Relaxed structures: TaNbRu2

Films of TaNbRu2 with (110) faces were cut to different thicknesses. Each has the bulk's composition, and bare surfaces. The in-plane lattice was held at the bulk's, and all atoms relaxed.

The (110) surface of TaNbRu2 (P4/mmm), 4.3 Å film, relaxed in PBEsol:
8
Lattice="6.7883 0 0 0 4.2831 0 0 0 15.1418" pbc="T T F"
Nb 0 2.142 6.499
Ta 3.394 2.142 6.501
Ru 1.722 0 6.667
Ru 5.066 0 6.667
Ru 1.722 2.142 8.475
Ru 5.066 2.142 8.475
Nb 0 0 8.643
Ta 3.394 0 8.641

The (110) surface of TaNbRu2 (P4/mmm), 6.4 Å film, relaxed in PBEsol:
12
Lattice="6.7883 0 0 0 4.2831 0 0 0 17.2837" pbc="T T F"
Ta 3.394 2.142 6.42
Ru 1.796 0 6.603
Ru 4.993 0 6.603
Nb 0 2.142 6.704
Nb 0 0 8.642
Ta 3.394 0 8.642
Ru 1.89 2.142 8.642
Ru 4.898 2.142 8.642
Nb 0 2.142 10.579
Ru 1.796 0 10.681
Ru 4.993 0 10.681
Ta 3.394 2.142 10.863

The (110) surface of TaNbRu2 (P4/mmm), 8.6 Å film, relaxed in PBEsol:
16
Lattice="6.7883 0 0 0 4.2831 0 0 0 19.4255" pbc="T T F"
Ta 3.394 2.142 6.386
Ru 1.779 0 6.602
Ru 5.009 0 6.602
Nb 0 2.142 6.761
Ta 3.394 0 8.576
Ru 1.885 2.142 8.636
Ru 4.903 2.142 8.636
Nb 0 0 8.76
Nb 0 2.142 10.665
Ru 1.885 0 10.79
Ru 4.903 0 10.79
Ta 3.394 2.142 10.85
Nb 0 0 12.665
Ru 1.779 2.142 12.824
Ru 5.009 2.142 12.824
Ta 3.394 0 13.04
